Computed properties of HgZrF6 (R-3)

HgZrF6 was built from HgSnF6 (R-3) by replacing Sn by Hf, then replacing Hf by Ge, then replacing Ge by Zr.

PBEsol: plane-wave DFT (our DFT code), gave the structure
HSE06: hybrid DFT (VASP), at the PBEsol geometry
r2SCANh+SOC: hybrid DFT (our DFT code), at the PBEsol geometry

Computing times, on virtual CPUs of a shared AMD EPYC server
Method | k-points | One run
PBEsol (our DFT code) | 6×6×6 | 22 s on 1 CPU
r2SCAN (our DFT code) | 6×6×6 | 19 s on 1 CPU
TASK (VASP) | 6×6×6 | not given
HSE06 (VASP) | 3×3×3 | not given
r2SCANh+SOC (our DFT code) | 3×3×3 | 2 min on 2 CPUs
HSE06+BSE (VASP) | 5×5×5 | not given
One run is the wall time to compute the 8-atom cell from scratch, at fixed geometry with those k-points, plus any analysis of its bands, orbitals and charges, which differs between methods. The time of a method with +BSE in its name includes its semilocal bands and screening, but not the run whose gap it borrows.

r2SCANh is a global hybrid on r2SCAN. A review of the runs doubts the mean static permittivity from r2SCAN (our DFT code), as this method may have relaxed the cell to another structure than the given one.

The crystal is trigonal (R-3). Its primitive cell in JSON:
{"lattice_angstrom": [[2.9541, 1.7055, 4.9746], [-2.9541, 1.7055, 4.9746], [0.0, -3.4111, 4.9746]], "species": ["F", "F", "F", "F", "F", "F", "Zr", "Hg"], "fractional": [[0.8008, 0.2668, 0.6654], [0.1992, 0.7332, 0.3346], [0.2668, 0.6654, 0.8008], [0.7332, 0.3346, 0.1992], [0.6654, 0.8008, 0.2668], [0.3346, 0.1992, 0.7332], [0.5, 0.5, 0.5], [0.0, 0.0, 0.0]]}

Property | Method and value
Band gap (eV) | PBEsol gives 3.85, HSE06 gives 5.98, r2SCANh+SOC gives 5.44
Formation energy (eV/atom) | PBEsol gives −2.844
Volume per atom (Å³) | PBEsol gives 18.80
Mean static permittivity | PBEsol gives 7.9

In PBEsol the gap is indirect; the valence edge is mainly F p and Hg d; the conduction edge is mainly Hg s. r2SCAN in our DFT code disagrees on the volume per atom, giving 16.46 Å³. The machine-learned potential PET-MAD-S 1.6 disagrees on the volume per atom, giving 16.64 Å³. LDA in the program VASP has no result, as its relaxation didn't settle in 14 steps. Local-orbital LDA in the program CP2K has no result, as its relaxation didn't settle in 14 steps. Excitons were added by the Bethe-Salpeter equation (HSE06+BSE, in VASP), on PBEsol bands moved rigidly to the gap of HSE06. In tests, such excitons' binding energies lay up to 35% above those of published calculations. The ions are held still. In a polar crystal their screening weakens the real binding, at times severalfold if it is well under 1 eV. The equation's k-mesh and limited bands can put its refractive index 5% off, or 10% near the absorption edge. HSE06's gap is often 1 to 3 eV too narrow in a wide-gap crystal, and about 1 eV in a thin film, which puts the excitons too low by as much, and an index up to 15% too high. In HSE06+BSE, the lowest direct exciton's binding energy is 2.65 eV, the lowest bright exciton's energy is 5.32 eV and the mean refractive index at 589 nm is 1.60. The binding energy counts from the smallest direct gap, and that exciton is dark or weak.

At 0 K, PBEsol finds no imaginary vibration at the zone centre, though PBEsol in the program VASP finds it unstable against strain.